Computed properties of KLi2Ag3O6 (C2/m)

KLi2Ag3O6 was built from RbAgO2 (Pmmm) by replacing 33.3% of the Rb by K in an ordered pattern, then rearranging the K and Rb atoms into a pattern of space group C2/m, then replacing Rb by Li.

Structure relaxed by r2SCAN in the program VASP. Also run on that structure: the hybrid HSE06 (VASP). Relaxed separately: PBEsol (VASP).

Computing times, on virtual CPUs of a shared Intel Xeon server
Method | k-points | One run
r2SCAN (VASP) | 4×4×4 | 4 min on 8 CPUs
PBEsol (VASP) | 4×4×4 | 4.5 min on 4 CPUs
r2SCAN+D4 (VASP) | 4×4×4 | 4.5 min on 8 CPUs
HSE06 (VASP) | 2×2×2 | 5.1 min on 16 CPUs
One run is the wall time to compute the 24-atom cell from scratch, at fixed geometry with those k-points, plus any analysis of its bands, orbitals and charges, which differs between methods.

The cell's proportions changed by 70% as it relaxed. A machine-learned potential finds that this structure, once disturbed, distorts and gains at least 29 meV per atom.

The crystal is monoclinic, C2/m (No. 12), with a = 10.552 Å, b = 10.997 Å, c = 6.532 Å, β = 122.6°. Its sites are O 8j (0.4141, 0.3782, 0.148), 8j (0.4211, 0.1336, 0.118), 8j (0.2453, 0.1333, 0.550); K 4i (0.3189, 0, 0.315); Li 4i (0.1697, 0, 0.699), 2b (0, 1/2, 0), 2a (0, 0, 0); Ag 4e (1/4, 1/4, 0), 8j (0.0839, 0.2462, 0.314).

Property | Method and value
Band gap (eV) | r2SCAN gives 0.79, HSE06 gives 2.03, PBEsol gives 0.52
Formation energy (eV/atom) | r2SCAN gives −0.791, PBEsol gives −0.737
Volume per atom (Å³) | r2SCAN gives 13.31, PBEsol gives 13.25
Harmonic-mean electron mass (m_e) | r2SCAN gives 0.845, PBEsol gives 0.781

In r2SCAN the gap is nearly direct; the valence edge is mainly O p and Ag d; the conduction edge is mainly Ag d and O p. The machine-learned potential MACE-MPA-0 disagrees on the volume per atom, giving 14.34 Å³.

At 0 K, the machine-learned potential MACE-MPA-0 finds it unstable against strain.